Relaxed structures: TiW6

One point defect at a time was put into TiW6: Ti vacancy; W-on-Ti antisite; W vacancy (next to 3 Ti and 11 W). The perfect cell has 28 atoms. Its lattice was held, and the atoms relaxed.

TiW6 (R-3m), relaxed in r2SCAN+SOC:
{"group": "R-3m", "cell": {"a": 4.471, "c": 19.219}, "sites": [["Ti", "3a", 0, 0, 0], ["W", "6c", 0, 0, 0.1442], ["W", "6c", 0, 0, 0.2847], ["W", "6c", 0, 0, 0.4273]]}

A neutral Ti vacancy in TiW6 (R-3m), 28-atom cell, relaxed in r2SCAN:
{"group": "R-3m", "cell": {"a": 8.937, "c": 19.226}, "sites": [["Ti", "9e", 0, 0.5, 0], ["W", "6c", 0, 0, 0.1441], ["W", "6c", 0, 0, 0.2858], ["W", "6c", 0, 0, 0.4273], ["W", "18h", 0, 0.5, 0.8559], ["W", "18h", 0.0009, 0.5005, 0.5726], ["W", "18h", 0.0071, 0.5035, 0.7142]]}

A neutral Ti vacancy in TiW6 (R-3m), 28-atom cell, relaxed in PBEsol:
{"group": "R-3m", "cell": {"a": 8.896, "c": 19.1}, "sites": [["Ti", "9e", 0, 0.5, 0], ["W", "6c", 0, 0, 0.1437], ["W", "6c", 0, 0, 0.2858], ["W", "6c", 0, 0, 0.4275], ["W", "18h", 0.0002, 0.5001, 0.8561], ["W", "18h", 0.0008, 0.5004, 0.5725], ["W", "18h", 0.0065, 0.5032, 0.714]]}

A neutral Ti vacancy in TiW6 (R-3m), 28-atom cell, relaxed in r2SCAN+SOC:
{"group": "R-3m", "cell": {"a": 8.942, "c": 19.219}, "sites": [["Ti", "9e", 0, 0.5, 0], ["W", "6c", 0, 0, 0.1435], ["W", "6c", 0, 0, 0.2857], ["W", "6c", 0, 0, 0.4274], ["W", "18h", 0, 0.5, 0.8559], ["W", "18h", 0.0005, 0.5003, 0.5725], ["W", "18h", 0.0072, 0.5036, 0.7141]]}

A neutral W-on-Ti antisite in TiW6 (R-3m), 28-atom cell, relaxed in r2SCAN:
{"group": "R-3m", "cell": {"a": 8.937, "c": 19.226}, "sites": [["Ti", "9e", 0, 0.5, 0], ["W", "3a", 0, 0, 0], ["W", "6c", 0, 0, 0.1436], ["W", "6c", 0, 0, 0.2855], ["W", "6c", 0, 0, 0.4272], ["W", "18h", 0.0001, 0.5001, 0.1438], ["W", "18h", 0.0013, 0.5006, 0.4276], ["W", "18h", 0.0016, 0.5008, 0.7152]]}

A neutral W-on-Ti antisite in TiW6 (R-3m), 28-atom cell, relaxed in PBEsol:
{"group": "R-3m", "cell": {"a": 8.896, "c": 19.1}, "sites": [["Ti", "9e", 0, 0.5, 0], ["W", "3a", 0, 0, 0], ["W", "6c", 0, 0, 0.1436], ["W", "6c", 0, 0, 0.2858], ["W", "6c", 0, 0, 0.4275], ["W", "18h", 0.0002, 0.5001, 0.1434], ["W", "18h", 0.0011, 0.5006, 0.4277], ["W", "18h", 0.0011, 0.5006, 0.715]]}

A neutral W-on-Ti antisite in TiW6 (R-3m), 28-atom cell, relaxed in r2SCAN+SOC:
{"group": "R-3m", "cell": {"a": 8.942, "c": 19.219}, "sites": [["Ti", "9e", 0, 0.5, 0], ["W", "3a", 0, 0, 0], ["W", "6c", 0, 0, 0.1436], ["W", "6c", 0, 0, 0.2855], ["W", "6c", 0, 0, 0.4274], ["W", "18h", 0.0002, 0.5001, 0.1438], ["W", "18h", 0.0012, 0.5006, 0.4277], ["W", "18h", 0.0015, 0.5008, 0.7152]]}

A neutral W vacancy (next to 3 Ti and 11 W) in TiW6 (R-3m), 28-atom cell, relaxed in r2SCAN (doubtful: the result may have an error that comes from the set-up or the analysis):
{"group": "R3m", "cell": {"a": 8.937, "c": 19.226}, "sites": [["Ti", "3a", 0, 0, 0.9999], ["Ti", "9b", 0.0013, 0.5007, 0.0006], ["W", "3a", 0, 0, 0.1441], ["W", "3a", 0, 0, 0.2838], ["W", "3a", 0, 0, 0.4286], ["W", "3a", 0, 0, 0.7155], ["W", "3a", 0, 0, 0.8561], ["W", "9b", 0.0006, 0.5003, 0.7152], ["W", "9b", 0.0011, 0.5005, 0.4266], ["W", "9b", 0.0022, 0.5011, 0.1445], ["W", "9b", 0.0063, 0.5031, 0.2837], ["W", "9b", 0.1667, 0.3333, 0.9062], ["W", "9b", 0.1689, 0.3379, 0.1897]]}

A neutral W vacancy (next to 3 Ti and 11 W) in TiW6 (R-3m), 28-atom cell, relaxed in PBEsol (doubtful: the result may have an error that comes from the set-up or the analysis):
{"group": "R3m", "cell": {"a": 8.896, "c": 19.1}, "sites": [["Ti", "3a", 0, 0, 0.4998], ["Ti", "9b", 0.001, 0.5005, 0.5004], ["W", "3a", 0, 0, 0.2149], ["W", "3a", 0, 0, 0.3561], ["W", "3a", 0, 0, 0.644], ["W", "3a", 0, 0, 0.7843], ["W", "3a", 0, 0, 0.9287], ["W", "9b", 0.0005, 0.5002, 0.2151], ["W", "9b", 0.0012, 0.5006, 0.9268], ["W", "9b", 0.002, 0.501, 0.6442], ["W", "9b", 0.0054, 0.5027, 0.7842], ["W", "9b", 0.1667, 0.3334, 0.406], ["W", "9b", 0.169, 0.338, 0.6899]]}

A neutral W vacancy (next to 3 Ti and 11 W) in TiW6 (R-3m), 28-atom cell, relaxed in r2SCAN+SOC (doubtful: the result may have an error that comes from the set-up or the analysis):
{"group": "R3m", "cell": {"a": 8.942, "c": 19.219}, "sites": [["Ti", "3a", 0, 0, 0.4999], ["Ti", "9b", 0.0012, 0.5006, 0.5005], ["W", "3a", 0, 0, 0.2152], ["W", "3a", 0, 0, 0.3559], ["W", "3a", 0, 0, 0.6442], ["W", "3a", 0, 0, 0.784], ["W", "3a", 0, 0, 0.9288], ["W", "9b", 0.0005, 0.5003, 0.2153], ["W", "9b", 0.001, 0.5005, 0.9268], ["W", "9b", 0.0017, 0.5009, 0.6443], ["W", "9b", 0.0057, 0.5028, 0.7837], ["W", "9b", 0.1667, 0.3333, 0.4061], ["W", "9b", 0.1691, 0.3382, 0.6898]]}
